Crystal record: Cs5AuO2Se (P4/mmm)

Cs5AuO2Se was built from Cs5AuO2Te (P4/mmm) by replacing Te by Se.

We optimised the atoms and lattice with plane-wave HSE06 in VASP, keeping the symmetry. For comparison we relaxed it with r2SCAN (VASP) and the machine-learned potential MACE-MPA-0.

Computing times, on virtual CPUs of a shared Intel Xeon server
Method | k-points | One run
HSE06 (VASP) | 2×2×2 | 6.2 min on 2 CPUs
r2SCAN (VASP) | 4×4×3 | 4.5 min on 1 CPU
MVS (VASP) | 4×4×3 | 3.7 min on 1 CPU
LAK (VASP) | 4×4×3 | 3.3 min on 2 CPUs
B1WC (VASP) | 2×2×2 | 91 s on 4 CPUs
MACE-MPA-0 | n/a | under 1 s on 1 CPU
One run is the wall time to compute the 9-atom cell from scratch, at fixed geometry with those k-points, plus any analysis of its bands, orbitals and charges, which differs between methods. Semilocal runs correct the energies, forces and stresses of HSE06 (VASP) for a coarse k-mesh, and a single run's time leaves them out.

Optical values are for the mean permittivity over polarisations, from direct transitions, broadened by 0.1 eV or more, and lack excitons, local fields and phonons. They have a k-mesh of their own (8×8×6), which can leave them a few per cent off. For HSE06 they come from its own bands, often on a coarser mesh. In tests on transparent crystals, the index at 589 nm was typically 11% too high in PBEsol and 6% too high in r2SCAN, and 3 or 4% off with the hybrid HSE06. In tests on known crystals, the index and extinction at 193 nm were typically 0.1 off, and at times 0.6. A method whose gap is too narrow can find absorption in a crystal that is really transparent at that wavelength. The HSE06 k-mesh is coarse, which can put its gap about 0.1 eV off.

The crystal is tetragonal (P4/mmm). Its primitive cell in JSON:
{"lattice_angstrom": [[0.0, 5.9159, 0.0], [0.0, 0.0, 5.9159], [9.744, 0.0, 0.0]], "species": ["O", "O", "Se", "Cs", "Cs", "Cs", "Cs", "Cs", "Au"], "fractional": [[0.0, 0.0, 0.2945], [0.0, 0.0, 0.7055], [0.5, 0.5, 0.0], [0.0, 0.0, 0.0], [0.0, 0.5, 0.2573], [0.0, 0.5, 0.7427], [0.5, 0.0, 0.2573], [0.5, 0.0, 0.7427], [0.0, 0.0, 0.5]]}

At 0 K, PBEsol in the program VASP finds a vibration that is very soft or unstable, though PBEsol in the program GPAW finds no imaginary vibration at the zone centre.

Property | HSE06 | r2SCAN | MACE-MPA-0
Band gap (eV) | 2.27 | 1.41 | n/a
Formation energy (eV/atom) | −1.046 | −1.196 | −1.077
Volume per atom (Å³) | 37.89 | 37.76 | 38.95
Reflectance at 589 nm (%) | 10.0 | 12.3 | n/a
Refractive index at 589 nm | 1.92 | 2.08 | n/a
Extinction coefficient at 193 nm | 0.54 | 0.96 | n/a

In HSE06 the gap is nearly direct; the valence edge is mainly O p and Au d. LDA in the program GPAW disagrees on the volume per atom, giving 34.45 Å³.